Relaxed structures: Co4Pd3Ni3

In Co4Pd3Ni3, one Ni atom in 9 (next to 5 Co, 4 Ni and 3 Pd) was replaced by Fe or Cu. All runs used one cell of 30 atoms, in which the atoms and the lattice relaxed.

Co4Pd3Ni3 (Cm), spin-polarized, relaxed in r2SCAN:
{"group": "Cm", "cell": {"a": 15.9, "b": 2.602, "c": 6.091, "beta": 105.85}, "sites": [["Co", "2a", 0.1196, 0, 0.0239], ["Co", "2a", 0.1863, 0.5, 0.3815], ["Co", "2a", 0.3163, 0, 0.6142], ["Co", "2a", 0.3813, 0.5, 0.9636], ["Ni", "2a", 0.0828, 0, 0.5909], ["Ni", "2a", 0.2801, 0, 0.1877], ["Ni", "2a", 0.4865, 0, 0.789], ["Pd", "2a", 0.0194, 0.5, 0.2136], ["Pd", "2a", 0.2155, 0.5, 0.8166], ["Pd", "2a", 0.4123, 0.5, 0.4191]]}

Co4Pd3Ni3 (Cm), spin-polarized, relaxed in PBEsol:
{"group": "Cm", "cell": {"a": 15.696, "b": 2.59, "c": 6.052, "beta": 105.56}, "sites": [["Co", "2a", 0.1192, 0, 0.0229], ["Co", "2a", 0.1864, 0.5, 0.3819], ["Co", "2a", 0.316, 0, 0.6153], ["Co", "2a", 0.3816, 0.5, 0.9651], ["Ni", "2a", 0.0831, 0, 0.5886], ["Ni", "2a", 0.2802, 0, 0.1865], ["Ni", "2a", 0.4864, 0, 0.7891], ["Pd", "2a", 0.019, 0.5, 0.2129], ["Pd", "2a", 0.2158, 0.5, 0.817], ["Pd", "2a", 0.4125, 0.5, 0.4208]]}

Fe substituting for Ni (next to 5 Co, 4 Ni and 3 Pd) in Co4Pd3Ni3 (Cm), 1 in 9, spin-polarized, relaxed in r2SCAN:
30
Lattice="1.5586 0 -5.8963 0 7.8056 0 7.9666 3.9028 -0.1436" pbc="T T T"
Co 3.405 2.599 -5.732
Co 3.393 5.204 -5.711
Co 3.405 7.809 -5.732
Pd 5.801 2.597 -4.894
Pd 5.81 5.204 -4.894
Pd 5.801 7.81 -4.894
Fe 1.435 1.301 -4.648
Ni 1.446 3.904 -4.648
Ni 1.446 6.503 -4.648
Co 3.886 3.894 -3.678
Co 3.886 6.514 -3.678
Co 3.864 9.107 -3.69
Ni 7.573 3.886 -3.606
Ni 7.573 6.521 -3.606
Ni 7.586 9.107 -3.607
Pd 2.041 2.608 -2.491
Pd 2.052 5.204 -2.497
Pd 2.041 7.799 -2.491
Co 5.596 2.603 -2.337
Co 5.596 5.204 -2.346
Co 5.596 7.804 -2.337
Pd 7.993 5.204 -1.405
Pd 7.987 7.805 -1.387
Pd 7.987 10.408 -1.387
Ni 3.794 3.913 -1.161
Ni 3.794 6.495 -1.161
Ni 3.81 9.107 -1.186
Co 6.091 9.107 -0.254
Co 6.095 3.892 -0.246
Co 6.095 6.515 -0.246

Fe substituting for Ni (next to 5 Co, 4 Ni and 3 Pd) in Co4Pd3Ni3 (Cm), 1 in 9, spin-polarized, relaxed in PBEsol:
30
Lattice="1.5269 0 -5.8525 0 7.7752 0 7.8621 3.8876 -0.1272" pbc="T T T"
Co 3.342 2.59 -5.683
Co 3.331 5.183 -5.676
Co 3.342 7.777 -5.683
Pd 5.715 2.59 -4.853
Pd 5.717 5.183 -4.851
Pd 5.715 7.777 -4.853
Fe 1.402 1.296 -4.614
Ni 1.423 3.876 -4.623
Ni 1.423 6.491 -4.623
Co 3.836 3.884 -3.65
Ni 7.456 3.88 -3.555
Co 3.836 6.483 -3.65
Ni 7.456 6.487 -3.555
Co 3.832 9.071 -3.648
Ni 7.46 9.071 -3.554
Pd 2.015 2.596 -2.484
Pd 2.019 5.183 -2.489
Pd 2.015 7.771 -2.484
Co 5.511 2.589 -2.31
Co 5.518 5.183 -2.307
Co 5.511 7.778 -2.31
Pd 7.894 5.183 -1.373
Pd 7.887 7.775 -1.368
Pd 7.887 10.367 -1.368
Ni 3.744 9.071 -1.154
Ni 3.741 3.896 -1.145
Ni 3.741 6.471 -1.145
Co 6.021 3.881 -0.228
Co 6.021 6.486 -0.228
Co 6.024 9.071 -0.228

Cu substituting for Ni (next to 5 Co, 4 Ni and 3 Pd) in Co4Pd3Ni3 (Cm), 1 in 9, spin-polarized, relaxed in r2SCAN:
30
Lattice="1.5487 0 -5.8837 0 7.8202 0 7.9649 3.9101 -0.1305" pbc="T T T"
Co 3.394 2.621 -5.703
Co 3.396 5.213 -5.701
Co 3.394 7.805 -5.703
Pd 5.798 2.607 -4.882
Pd 5.804 5.213 -4.888
Pd 5.798 7.82 -4.882
Cu 1.406 1.303 -4.622
Ni 1.436 3.95 -4.639
Ni 1.436 6.477 -4.639
Co 3.882 3.914 -3.66
Co 3.882 6.513 -3.66
Co 3.895 9.124 -3.652
Ni 7.539 3.897 -3.57
Ni 7.539 6.529 -3.57
Ni 7.559 9.124 -3.585
Pd 2.046 2.609 -2.49
Pd 2.047 5.213 -2.481
Pd 2.046 7.818 -2.49
Co 5.595 2.6 -2.331
Co 5.598 5.213 -2.325
Co 5.595 7.827 -2.331
Pd 7.997 5.213 -1.376
Pd 7.993 7.821 -1.376
Pd 7.993 10.426 -1.376
Ni 3.795 3.901 -1.169
Ni 3.795 6.526 -1.169
Ni 3.789 9.124 -1.162
Co 6.082 3.897 -0.268
Co 6.082 6.53 -0.268
Co 6.093 9.124 -0.246

Cu substituting for Ni (next to 5 Co, 4 Ni and 3 Pd) in Co4Pd3Ni3 (Cm), 1 in 9, spin-polarized, relaxed in PBEsol:
30
Lattice="1.5208 0 -5.8541 0 7.7815 0 7.8568 3.8907 -0.1205" pbc="T T T"
Co 3.347 2.604 -5.685
Co 3.331 5.188 -5.673
Co 3.347 7.772 -5.685
Pd 5.713 2.593 -4.852
Pd 5.715 5.188 -4.856
Pd 5.713 7.783 -4.852
Cu 1.39 1.297 -4.606
Ni 1.41 3.91 -4.618
Ni 1.41 6.465 -4.618
Co 3.83 3.892 -3.649
Co 3.83 6.483 -3.649
Co 3.839 9.078 -3.638
Ni 7.43 3.881 -3.535
Ni 7.43 6.494 -3.535
Ni 7.445 9.078 -3.542
Pd 2.016 2.596 -2.485
Pd 2.02 5.188 -2.481
Pd 2.016 7.78 -2.485
Co 5.515 2.593 -2.315
Co 5.511 5.188 -2.311
Co 5.515 7.783 -2.315
Pd 7.887 5.188 -1.359
Pd 7.888 7.78 -1.356
Pd 7.888 10.376 -1.356
Ni 3.732 3.882 -1.144
Ni 3.732 6.493 -1.144
Ni 3.74 9.078 -1.147
Co 6.003 3.878 -0.252
Co 6.003 6.497 -0.252
Co 6.02 9.078 -0.227
